Relaxed structures: AlCl3

Sheets with different numbers of (001) layers were taken from layered AlCl3, stacked as in the bulk. Each sheet stands free in vacuum, and its atoms and in-plane lattice relaxed.

AlCl3 (C2/m), relaxed in PBE+D3(BJ) (GPAW):
{"group": "C2/m", "cell": {"a": 5.93, "b": 10.263, "c": 6.124, "beta": 108.38}, "sites": [["Al", "4g", 0, 0.1665, 0], ["Cl", "4i", 0.218, 0, 0.2308], ["Cl", "8j", 0.2479, 0.1777, 0.7715]]}

A sheet of AlCl3 (C2/m), 1 layer, relaxed in PBE+D3(BJ) (GPAW):
8
Lattice="5.935 -0.0017 0 -2.966 5.1407 0 0 0 15.6804" pbc="T T F"
Cl 2.543 0.734 6.502
Cl -0.634 2.57 6.502
Cl 2.544 4.404 6.501
Al 4.451 0.855 7.84
Al -1.483 4.284 7.84
Cl 0.425 0.735 9.179
Cl 3.603 2.569 9.179
Cl 0.426 4.405 9.179

A sheet of AlCl3 (C2/m), 2 layers, relaxed in PBE+D3(BJ) (GPAW):
16
Lattice="5.9294 -0.0008 0 -2.9624 5.1363 0 0 0 21.5622" pbc="T T F"
Cl 2.54 0.739 6.491
Cl -0.629 2.57 6.491
Cl 2.544 4.403 6.49
Al 4.449 0.858 7.829
Al -1.479 4.283 7.829
Cl 0.425 0.736 9.172
Cl 3.596 2.569 9.162
Cl 0.429 4.398 9.162
Cl 4.335 0.895 12.4
Cl 1.577 2.729 12.391
Cl -1.39 4.203 12.4
Al 3.482 2.607 13.733
Al 0.519 4.319 13.733
Cl 2.631 0.895 15.071
Cl -0.538 2.727 15.071
Cl 2.425 4.197 15.072

A sheet of AlCl3 (C2/m), 3 layers, relaxed in PBE+D3(BJ) (GPAW):
24
Lattice="5.928 -0.0005 0 -2.9616 5.1353 0 0 0 27.4441" pbc="T T F"
Cl 2.54 0.739 6.506
Cl -0.628 2.57 6.506
Cl 2.543 4.403 6.505
Al 4.449 0.858 7.844
Al -1.479 4.283 7.844
Cl 0.426 0.737 9.186
Cl 3.595 2.569 9.176
Cl 0.43 4.397 9.176
Cl 4.338 0.897 12.391
Cl 1.578 2.732 12.38
Cl -1.39 4.206 12.391
Al 3.482 2.609 13.722
Al 0.521 4.32 13.722
Cl 2.627 0.897 15.053
Cl -0.535 2.724 15.053
Cl 2.425 4.198 15.064
Cl 0.611 1.058 18.258
Cl 3.573 2.532 18.268
Cl 0.408 4.36 18.268
Al 2.516 0.936 19.6
Al -0.446 2.647 19.6
Cl 4.425 1.055 20.938
Cl 1.46 2.527 20.939
Cl -1.297 4.36 20.938
